Hf2BiAs (R-3m)

This crystal was modelled from Zr2BiAs (P63/mmc; itself a constructed crystal) by relaxing it anew from a structure of space group R-3m, then replacing Zr by Hf.

The geometry is from r2SCAN (our DFT code, 500 eV cutoff) under symmetry constraints. Values from the hybrid HSE06 (our DFT code) and PBEsol (our DFT code) follow a separate relaxation.

Computing times, on virtual CPUs of a shared AMD EPYC server
Method | k-points | One run
r2SCAN (our DFT code) | 12×12×12 | 85 s on 1 CPU
r2SCAN (VASP) | 12×12×12 | not given
PBEsol (our DFT code) | 12×12×12 | 51 s on 1 CPU
r2SCAN+rVV10 (VASP) | 12×12×12 | not given
SCAN+rVV10 (VASP) | 12×12×12 | not given
HSE06 (our DFT code) | 10×10×10 | 38 s on 12 CPUs
RPA@r2SCAN (VASP) | n/a | not given
One run is the wall time to compute the 4-atom cell from scratch, at fixed geometry with those k-points, plus any analysis of its bands, orbitals and charges, which differs between methods. The RPA's time for a cell covers about twenty starts of its program, on the primitive cell and several k-meshes, which count as one run.

r2SCAN: This metal's shear constants change too much with the k-mesh or smearing to give. The Fermi velocity is from interpolated bands, which at times puts it 10 to 20% too low. HSE06 tends to make a metal's bands too wide and its moments too large, so a GGA is often nearer to measurement. The density of states is a broadened average over interpolated bands, and can be 20% or more from the value at the Fermi level itself.

Formation energy (eV/atom): r2SCAN gives −0.623, HSE06 gives −0.643, PBEsol gives −0.568
Volume per atom (Å³): r2SCAN gives 22.69, HSE06 gives 22.60, PBEsol gives 22.14
Bulk modulus (GPa): r2SCAN gives 107, HSE06 gives 108, PBEsol gives 108
Density of states at E_F (states/eV per atom): r2SCAN gives 0.40, HSE06 gives 0.33, PBEsol gives 0.42
Highest phonon at Γ (cm⁻¹): HSE06 gives 248, PBEsol gives 251
Mean Fermi velocity (10⁵ m/s): r2SCAN gives 4.3, HSE06 gives 4.9, PBEsol gives 4.1

It has no band gap in r2SCAN, and the states at the Fermi level are mainly Hf d. It has none in HSE06 either.

At 0 K, PBEsol finds no imaginary vibration at the zone centre, though the machine-learned potential PET-MAD-S 1.6 finds a vibration that is very soft or unstable. The RPA's numerical error is about 5 meV per atom in a crystal with a clear gap and 15 in one without, or at times three times that, so it doesn't resolve smaller differences. In RPA@r2SCAN (VASP), at the r2SCAN geometry, this crystal's formation energy from the elements is −0.562 eV/atom.

data_Hf2BiAs
_symmetry_space_group_name_H-M 'R-3m'
_symmetry_Int_Tables_number 166
_cell_length_a 3.963
_cell_length_b 3.963
_cell_length_c 20.023
_cell_angle_alpha 90
_cell_angle_beta 90
_cell_angle_gamma 120
loop_
_atom_site_label
_atom_site_fract_x
_atom_site_fract_y
_atom_site_fract_z
As1 0 0 0.5
Hf1 0 0 0.2336
Bi1 0 0 0